Trigonal MgZn3Se3Te from first principles

The starting structure is that of ZnSe (P6_3mc), with 1/4 of the Se replaced by Te and 1/4 of the Zn replaced by Mg in one ordered arrangement.

How was it computed?
Structure relaxed by PBEsol in the program VASP. Also run on that structure: the hybrid HSE06 (VASP). Relaxed separately: the machine-learned potential PET-OMAD-S+D3(BJ).

Computing times, on virtual CPUs of a shared Intel Xeon server
Method | k-points | One run
PBEsol (VASP) | 7×7×2 | 76 s on 1 CPU
r2SCAN (VASP) | 7×7×2 | 4 min on 1 CPU
Hartree-Fock (VASP) | 4×4×1 | 2.6 min on 2 CPUs
HSE06 (VASP) | 4×4×1 | 2.3 min on 2 CPUs
PET-OMAD-S+D3(BJ) | n/a | under 1 s on 1 CPU
One run is the wall time to compute the 8-atom cell from scratch, at fixed geometry with those k-points, plus any analysis of its bands, orbitals and charges, which differs between methods.

Spin-orbit coupling is left out of the properties listed below, though the crystal holds Te.

Where are the atoms?
The crystal is trigonal (P3m1). Its primitive cell in fractional coordinates:
a, b, c = 4.113, 4.113, 13.498 Å; α, β, γ = 90°, 90°, 120°
Mg 0.6667 0.3333 0.7461
Zn 0.3333 0.6667 0.9939
Zn 0.6667 0.3333 0.2622
Zn 0.3333 0.6667 0.4987
Se 0.6667 0.3333 0.4431
Se 0.3333 0.6667 0.6799
Se 0.6667 0.3333 0.9375
Te 0.3333 0.6667 0.1886

What is known of its stability?
At 0 K, PBEsol finds no imaginary vibration at the zone centre.

What does the calculation predict?
Band gap (eV): PBEsol gives 0.54, HSE06 gives 1.62
Formation energy (eV/atom): PBEsol gives −0.710, PET-OMAD-S+D3(BJ) gives −0.646
Volume per atom (Å³): PBEsol gives 24.71, PET-OMAD-S+D3(BJ) gives 23.88
Bulk modulus (GPa): PBEsol gives 55, PET-OMAD-S+D3(BJ) gives 58
Harmonic-mean electron mass (m_e): PBEsol gives 0.105

In PBEsol the gap is direct; the valence edge is mainly Te p; the conduction edge is mainly Zn s and Se s. Hartree-Fock typically makes a semiconductor's gap 5.9 eV too wide. Hartree-Fock in the program VASP disagrees on the band gap, giving 7.66 eV. HLE16 in the program VASP disagrees on the harmonic-mean electron mass, giving 0.216 m_e.